Relaxed structures: Pb3C2Ge

One point defect at a time was put into Pb3C2Ge: Pb vacancy (next to 3 C); Ge vacancy. The perfect cell has 24 atoms. Its lattice was held, and the atoms relaxed.

Pb3C2Ge (P3m1), relaxed in revPBE+D3(BJ) (CP2K):
{"group": "P3m1", "cell": {"a": 3.925, "c": 10.044}, "sites": [["C", "1b", "1/3", "2/3", 0.3489], ["C", "1c", "2/3", "1/3", 0.6492], ["Ge", "1a", 0, 0, 0.9916], ["Pb", "1a", 0, 0, 0.7187], ["Pb", "1b", "1/3", "2/3", 0.1219], ["Pb", "1c", "2/3", "1/3", 0.4197]]}

A neutral Pb vacancy (next to 3 C) in Pb3C2Ge (P3m1), 24-atom cell, relaxed in PBE (GPAW):
{"group": "P3m1", "cell": {"a": 7.949, "c": 10.272}, "sites": [["C", "1b", "1/3", "2/3", 0.6455], ["C", "1c", "2/3", "1/3", 0.3426], ["C", "3d", 0.1651, 0.3302, 0.3534], ["C", "3d", 0.3522, 0.1761, 0.6513], ["Ge", "1a", 0, 0, 0.9394], ["Ge", "3d", 0.0258, 0.5129, 0.993], ["Pb", "1b", "1/3", "2/3", 0.4169], ["Pb", "1c", "2/3", "1/3", 0.1188], ["Pb", "3d", 0.1487, 0.2974, 0.1305], ["Pb", "3d", 0.3356, 0.1678, 0.4291], ["Pb", "3d", 0.5005, 0.001, 0.7169]]}

A neutral Ge vacancy in Pb3C2Ge (P3m1), 24-atom cell, relaxed in PBE (GPAW):
{"group": "P3m1", "cell": {"a": 7.949, "c": 10.272}, "sites": [["C", "1b", "1/3", "2/3", 0.6325], ["C", "1c", "2/3", "1/3", 0.3416], ["C", "3d", 0.1655, 0.3309, 0.3549], ["C", "3d", 0.3275, 0.1638, 0.6531], ["Ge", "3d", 0.1013, 0.5506, 0.9765], ["Pb", "1a", 0, 0, 0.7515], ["Pb", "1b", "1/3", "2/3", 0.4091], ["Pb", "1c", "2/3", "1/3", 0.1159], ["Pb", "3d", 0.0026, 0.5013, 0.7085], ["Pb", "3d", 0.1353, 0.2706, 0.1333], ["Pb", "3d", 0.3356, 0.1678, 0.4269]]}

A neutral Ge vacancy in Pb3C2Ge (P3m1), 24-atom cell, relaxed in revPBE+D3(BJ) (CP2K):
{"group": "P3m1", "cell": {"a": 7.851, "c": 10.044}, "sites": [["C", "1b", "1/3", "2/3", 0.6314], ["C", "1c", "2/3", "1/3", 0.3424], ["C", "3d", 0.1652, 0.3303, 0.3526], ["C", "3d", 0.3256, 0.1628, 0.6568], ["Ge", "3d", 0.0993, 0.5496, 0.9759], ["Pb", "1a", 0, 0, 0.7656], ["Pb", "1b", "1/3", "2/3", 0.406], ["Pb", "1c", "2/3", "1/3", 0.1109], ["Pb", "3d", 0.0024, 0.5012, 0.7098], ["Pb", "3d", 0.1335, 0.267, 0.1278], ["Pb", "3d", 0.333, 0.1665, 0.4284]]}
